Monoclinic Ta6ZnGa2Al3 from first principles

Ta6ZnGa2Al3 was built from Ta2ZnAl (Amm2) by replacing 66.7% of the Zn by Ga in an ordered pattern.

The DFT code relaxed the cell in r2SCAN, with the DFT code's soft PAW datasets, plane waves to 500 eV, Gaussian smearing of 0.1 eV. A copy was also relaxed with the hybrid HISS and the machine-learned potential SevenNet-0.

Computing times, on virtual CPUs of a shared Intel Xeon server
Method | k-points | One run
r2SCAN | 8×5×5 | 2.9 min on 2 CPUs
HISS | 8×5×5 | 2.7 min on 8 CPUs
SevenNet-0 | n/a | under 1 s on 1 CPU
One run is the wall time to compute the 12-atom cell from scratch, at fixed geometry with those k-points, plus any analysis of its bands, orbitals and charges, which differs between methods.

HISS tends to make a metal's bands too wide and its moments too large, so a GGA is often nearer to measurement. HISS is a doubly range-separated hybrid on PBE, with exact exchange only at middle range. The density of states is a broadened average over interpolated bands, and can be 20% or more from the value at the Fermi level itself.

The crystal is monoclinic (C2). Its primitive cell in POSCAR format:
Ta6ZnGa2Al3
1.0
-4.2018 2.9645 0
-4.2032 -1.4842 5.2217
4.2032 1.4842 5.2217
Al Ga Zn Ta
3 2 1 6
Direct
0.1667 0.772 0.4387
0.5024 0.1075 0.1048
0.831 0.4381 0.7741
0.0094 0.7384 0.748
0.3239 0.0814 0.4051
0.6667 0.409 0.0757
0.003 0.0025 0.0032
0.3303 0.3365 0.6691
0.6667 0.6708 0.3374
0.1667 0.5123 0.179
0.5023 0.8449 0.8443
0.8311 0.1776 0.5116

Property | Method and value
Formation energy (eV/atom) | r2SCAN gives −0.219, SevenNet-0 gives −0.206
Volume per atom (Å³) | r2SCAN gives 16.27, HISS gives 16.16, SevenNet-0 gives 16.62
Bulk modulus (GPa) | SevenNet-0 gives 143
Density of states within 0.4 eV of E_F (states/eV per atom) | r2SCAN gives 0.39, HISS gives 0.31

It has no band gap in r2SCAN, and the states at the Fermi level are mainly Ta d. It has none in HISS either.

At 0 K, r2SCAN finds no imaginary vibration at the zone centre. Its r2SCAN energy of mixing from Ta2ZnAl and Ta2GaAl in the Amm2 structure is −11 meV/atom.